Relaxed structures: CrIrCoPb

Films of CrIrCoPb with (110) faces were cut to different thicknesses. Each has the bulk's composition, and bare surfaces. The in-plane lattice was held at the bulk's, and all atoms relaxed.

The (110) surface of CrIrCoPb (F-43m), 4.5 Å film, spin-polarized, relaxed in PBE (VASP) (doubtful):
8
Lattice="6.3004 0 0 0 4.4551 0 0 0 15.2275" pbc="T T F"
Pb 0.1 2.228 5.764
Ir 1.881 0 6.913
Co 4.439 0 6.91
Cr 3.03 2.228 7.019
Cr 6.18 0 8.208
Co 1.289 2.228 8.317
Ir 5.031 2.228 8.315
Pb 3.25 0 9.464

The (110) surface of CrIrCoPb (F-43m), 6.7 Å film, spin-polarized, relaxed in PBE (VASP) (doubtful):
12
Lattice="6.3004 0 0 0 4.4551 0 0 0 17.4551" pbc="T T F"
Pb 6.205 2.228 5.926
Ir 1.447 0 6.706
Cr 3.05 2.228 6.732
Co 4.998 0 6.83
Cr 0.069 0 8.728
Pb 3.206 0 8.728
Co 1.32 2.228 8.728
Ir 4.959 2.228 8.728
Co 4.998 0 10.625
Ir 1.447 0 10.749
Cr 3.05 2.228 10.723
Pb 6.205 2.228 11.529
